Computed properties of Mg10TlAs (Amm2)

This crystal was modelled from Mg10AlAs (Amm2; itself made from Mg5Sn by substitution) by replacing Al by Tl.

Structure relaxed by PBEsol in the program VASP. Relaxed separately: the machine-learned potential SevenNet-l3i5.

Computing times, on virtual CPUs of a shared server
Method | k-points | One run
PBEsol (VASP) | 10×10×3 | 5 min on 2 CPUs
r2SCAN+rVV10 (VASP) | 10×10×3 | 11 min on 12 CPUs
SevenNet-l3i5 | n/a | under 1 s on 1 CPU
One run is the wall time to compute the 12-atom cell from scratch, at fixed geometry with those k-points, plus any analysis of its bands, orbitals and charges, which differs between methods.

The density of states is a broadened average over interpolated bands, and can be 20% or more from the value at the Fermi level itself.

The crystal is orthorhombic (Amm2). Its primitive cell in POSCAR format:
Mg10TlAs
1.0
3.2424 0 0
-1.6212 7.9139 0
0 0 10.2834
Mg Tl As
10 1 1
Direct
0.0009 0.0018 0.7471
0.6711 0.3421 0.7383
0.3351 0.6702 0.751
0.8775 0.755 0.5
0.5546 0.1092 0.5
0.0009 0.0018 0.2529
0.6711 0.3421 0.2617
0.3351 0.6702 0.249
0.8866 0.7731 0
0.5554 0.1109 0
0.2198 0.4396 0
0.2254 0.4507 0.5

At 0 K, SevenNet-l3i5 finds almost no stiffness against one strain.

Property | PBEsol | SevenNet-l3i5
Formation energy (eV/atom) | −0.048 | −0.039
Volume per atom (Å³) | 21.99 | 22.62
Density of states within 0.4 eV of E_F (states/eV per atom) | 0.40 | n/a

It has no band gap in PBEsol.